Relaxed structures: BiRuFe2O6

In BiRuFe2O6, every Fe atom was replaced by Al, Ti or La. Each began in the structure of BiRuFe2O6, and the atoms and the lattice relaxed within its symmetry.

BiRuFe2O6 (R3), spin-polarized, relaxed in PBE (Quantum ESPRESSO):
{"group": "R3", "cell": {"a": 5.346, "c": 14.37}, "sites": [["Bi", "3a", 0, 0, 0.4985], ["Fe", "3a", 0, 0, 0.2304], ["Fe", "3a", 0, 0, 0.7127], ["O", "9b", 0.0154, 0.3369, 0.2864], ["O", "9b", 0.0847, 0.7257, 0.778], ["Ru", "3a", 0, 0, 0.019]]}

BiRuAl2O6 (R3), spin-polarized, relaxed in PBE (Quantum ESPRESSO):
{"group": "R3", "cell": {"a": 5.251, "c": 13.612}, "sites": [["Al", "3a", 0, 0, 0.2911], ["Al", "3a", 0, 0, 0.7767], ["Bi", "3a", 0, 0, 0.5124], ["O", "9b", 0.0081, 0.3912, 0.0453], ["O", "9b", 0.014, 0.5731, 0.5493], ["Ru", "3a", 0, 0, 0.9821]]}

BiRuTi2O6 (R3), relaxed in PBE (Quantum ESPRESSO):
{"group": "R3", "cell": {"a": 5.509, "c": 13.398}, "sites": [["Bi", "3a", 0, 0, 0.4711], ["O", "9b", 0.0119, 0.378, 0.9605], ["O", "9b", 0.0839, 0.745, 0.7852], ["Ru", "3a", 0, 0, 0.0247], ["Ti", "3a", 0, 0, 0.2226], ["Ti", "3a", 0, 0, 0.6984]]}

BiRuAl2O6 (R3), held on the lattice of BiRuFe2O6, spin-polarized, relaxed in PBE (Quantum ESPRESSO):
{"group": "R3", "cell": {"a": 5.346, "c": 14.371}, "sites": [["Al", "3a", 0, 0, 0.2288], ["Al", "3a", 0, 0, 0.7087], ["Bi", "3a", 0, 0, 0.4945], ["O", "9b", 0.0569, 0.3413, 0.2869], ["O", "9b", 0.1038, 0.7557, 0.78], ["Ru", "3a", 0, 0, 0.0211]]}
